Relaxed structures: HgGa2Se4

In HgGa2Se4, every Ga atom was replaced by Al, Sc or In. Each began in the structure of HgGa2Se4, and the atoms and the lattice relaxed within its symmetry.

HgGa2Se4 (P-42m), relaxed in LDA (VASP):
{"group": "P-42m", "cell": {"a": 5.429, "c": 5.847}, "sites": [["Ga", "2f", 0, 0.5, 0.5], ["Hg", "1a", 0, 0, 0], ["Se", "4n", 0.281, 0.281, 0.2514]]}

HgGa2Se4 (P-42m), relaxed in revTPSS (VASP):
{"group": "P-42m", "cell": {"a": 5.509, "c": 6.039}, "sites": [["Ga", "2f", 0, 0.5, 0.5], ["Hg", "1a", 0, 0, 0], ["Se", "4n", 0.2771, 0.2771, 0.2584]]}

HgGa2Se4 (P-42m), relaxed in mBEEF (VASP):
{"group": "P-42m", "cell": {"a": 5.557, "c": 6.003}, "sites": [["Ga", "2f", 0, 0.5, 0.5], ["Hg", "1a", 0, 0, 0], ["Se", "4n", 0.2716, 0.2716, 0.2606]]}

HgGa2Se4 (P-42m), relaxed in B1WC (VASP):
{"group": "P-42m", "cell": {"a": 5.454, "c": 5.928}, "sites": [["Ga", "2f", 0, 0.5, 0.5], ["Hg", "1a", 0, 0, 0], ["Se", "4n", 0.2778, 0.2778, 0.2555]]}

HgAl2Se4 (P-42m), relaxed in HSE06 (our DFT code):
{"group": "P-42m", "cell": {"a": 5.495, "c": 6.045}, "sites": [["Al", "2f", 0, 0.5, 0.5], ["Hg", "1a", 0, 0, 0], ["Se", "4n", 0.2729, 0.2729, 0.2642]]}

HgAl2Se4 (P-42m), relaxed in PBEsol (our DFT code):
{"group": "P-42m", "cell": {"a": 5.462, "c": 5.936}, "sites": [["Al", "2f", 0, 0.5, 0.5], ["Hg", "1a", 0, 0, 0], ["Se", "4n", 0.2782, 0.2782, 0.2572]]}

HgAl2Se4 (P-42m), relaxed in r2SCAN (our DFT code):
{"group": "P-42m", "cell": {"a": 5.499, "c": 6.027}, "sites": [["Al", "2f", 0, 0.5, 0.5], ["Hg", "1a", 0, 0, 0], ["Se", "4n", 0.2738, 0.2738, 0.2638]]}

HgAl2Se4 (P-42m), relaxed in revTPSS (VASP):
{"group": "P-42m", "cell": {"a": 5.491, "c": 6.048}, "sites": [["Al", "2f", 0, 0.5, 0.5], ["Hg", "1a", 0, 0, 0], ["Se", "4n", 0.2757, 0.2757, 0.2628]]}

HgAl2Se4 (P-42m), relaxed in mBEEF (VASP):
{"group": "P-42m", "cell": {"a": 5.509, "c": 6.078}, "sites": [["Al", "2f", 0, 0.5, 0.5], ["Hg", "1a", 0, 0, 0], ["Se", "4n", 0.2699, 0.2699, 0.2678]]}

HgAl2Se4 (P-42m), relaxed in B1WC (VASP):
{"group": "P-42m", "cell": {"a": 5.447, "c": 5.931}, "sites": [["Al", "2f", 0, 0.5, 0.5], ["Hg", "1a", 0, 0, 0], ["Se", "4n", 0.2767, 0.2767, 0.2592]]}

HgSc2Se4 (P-42m), relaxed in PBEsol (our DFT code):
{"group": "P-42m", "cell": {"a": 5.859, "c": 5.766}, "sites": [["Hg", "1a", 0, 0, 0], ["Sc", "2f", 0, 0.5, 0.5], ["Se", "4n", 0.2735, 0.2735, 0.2413]]}

HgSc2Se4 (P-42m), relaxed in r2SCAN (our DFT code):
{"group": "P-42m", "cell": {"a": 5.956, "c": 5.867}, "sites": [["Hg", "1a", 0, 0, 0], ["Sc", "2f", 0, 0.5, 0.5], ["Se", "4n", 0.2672, 0.2672, 0.2483]]}

HgSc2Se4 (P-42m), relaxed in LDA (VASP):
{"group": "P-42m", "cell": {"a": 5.782, "c": 5.691}, "sites": [["Hg", "1a", 0, 0, 0], ["Sc", "2f", 0, 0.5, 0.5], ["Se", "4n", 0.2774, 0.2774, 0.2378]]}

HgSc2Se4 (P-42m), relaxed in revTPSS (VASP):
{"group": "P-42m", "cell": {"a": 5.943, "c": 5.844}, "sites": [["Hg", "1a", 0, 0, 0], ["Sc", "2f", 0, 0.5, 0.5], ["Se", "4n", 0.2711, 0.2711, 0.2443]]}

HgSc2Se4 (P-42m), relaxed in mBEEF (VASP):
{"group": "P-42m", "cell": {"a": 6.038, "c": 5.886}, "sites": [["Hg", "1a", 0, 0, 0], ["Sc", "2f", 0, 0.5, 0.5], ["Se", "4n", 0.2615, 0.2615, 0.2511]]}

HgSc2Se4 (P-42m), relaxed in B1WC (VASP):
{"group": "P-42m", "cell": {"a": 5.868, "c": 5.759}, "sites": [["Hg", "1a", 0, 0, 0], ["Sc", "2f", 0, 0.5, 0.5], ["Se", "4n", 0.2722, 0.2722, 0.242]]}

HgIn2Se4 (P-42m), relaxed in HSE06 (our DFT code):
{"group": "P-42m", "cell": {"a": 5.84, "c": 6.065}, "sites": [["Hg", "1a", 0, 0, 0], ["In", "2f", 0, 0.5, 0.5], ["Se", "4n", 0.2723, 0.2723, 0.2387]]}

HgIn2Se4 (P-42m), relaxed in PBEsol (our DFT code):
{"group": "P-42m", "cell": {"a": 5.777, "c": 5.933}, "sites": [["Hg", "1a", 0, 0, 0], ["In", "2f", 0, 0.5, 0.5], ["Se", "4n", 0.2791, 0.2791, 0.2293]]}

HgIn2Se4 (P-42m), relaxed in r2SCAN (our DFT code):
{"group": "P-42m", "cell": {"a": 5.836, "c": 6.038}, "sites": [["Hg", "1a", 0, 0, 0], ["In", "2f", 0, 0.5, 0.5], ["Se", "4n", 0.2744, 0.2744, 0.2365]]}

HgIn2Se4 (P-42m), relaxed in revTPSS (VASP):
{"group": "P-42m", "cell": {"a": 5.828, "c": 6.031}, "sites": [["Hg", "1a", 0, 0, 0], ["In", "2f", 0, 0.5, 0.5], ["Se", "4n", 0.2772, 0.2772, 0.2336]]}

HgIn2Se4 (P-42m), relaxed in mBEEF (VASP):
{"group": "P-42m", "cell": {"a": 5.871, "c": 6.155}, "sites": [["Hg", "1a", 0, 0, 0], ["In", "2f", 0, 0.5, 0.5], ["Se", "4n", 0.2681, 0.2681, 0.2429]]}

HgIn2Se4 (P-42m), relaxed in B1WC (VASP):
{"group": "P-42m", "cell": {"a": 5.757, "c": 5.938}, "sites": [["Hg", "1a", 0, 0, 0], ["In", "2f", 0, 0.5, 0.5], ["Se", "4n", 0.2776, 0.2776, 0.2323]]}

HgSc2Se4 (P-42m), held on the lattice of HgGa2Se4, relaxed in HSE06 (our DFT code):
{"group": "P-42m", "cell": {"a": 5.517, "c": 6.049}, "sites": [["Hg", "1a", 0, 0, 0], ["Sc", "2f", 0, 0.5, 0.5], ["Se", "4n", 0.282, 0.282, 0.2356]]}

HgSc2Se4 (P-42m), held on the lattice of HgGa2Se4, relaxed in PBEsol (our DFT code):
{"group": "P-42m", "cell": {"a": 5.475, "c": 5.931}, "sites": [["Hg", "1a", 0, 0, 0], ["Sc", "2f", 0, 0.5, 0.5], ["Se", "4n", 0.2879, 0.2879, 0.23]]}

HgSc2Se4 (P-42m), held on the lattice of HgGa2Se4, relaxed in r2SCAN (our DFT code):
{"group": "P-42m", "cell": {"a": 5.509, "c": 6.033}, "sites": [["Hg", "1a", 0, 0, 0], ["Sc", "2f", 0, 0.5, 0.5], ["Se", "4n", 0.2828, 0.2828, 0.2349]]}

HgSc2Se4 (P-42m), held on the lattice of HgGa2Se4, relaxed in revTPSS (VASP):
{"group": "P-42m", "cell": {"a": 5.509, "c": 6.038}, "sites": [["Hg", "1a", 0, 0, 0], ["Sc", "2f", 0, 0.5, 0.5], ["Se", "4n", 0.2865, 0.2865, 0.2319]]}

HgSc2Se4 (P-42m), held on the lattice of HgGa2Se4, relaxed in mBEEF (VASP):
{"group": "P-42m", "cell": {"a": 5.558, "c": 6.003}, "sites": [["Hg", "1a", 0, 0, 0], ["Sc", "2f", 0, 0.5, 0.5], ["Se", "4n", 0.2795, 0.2795, 0.2349]]}

HgSc2Se4 (P-42m), held on the lattice of HgGa2Se4, relaxed in B1WC (VASP):
{"group": "P-42m", "cell": {"a": 5.454, "c": 5.929}, "sites": [["Hg", "1a", 0, 0, 0], ["Sc", "2f", 0, 0.5, 0.5], ["Se", "4n", 0.2874, 0.2874, 0.2302]]}
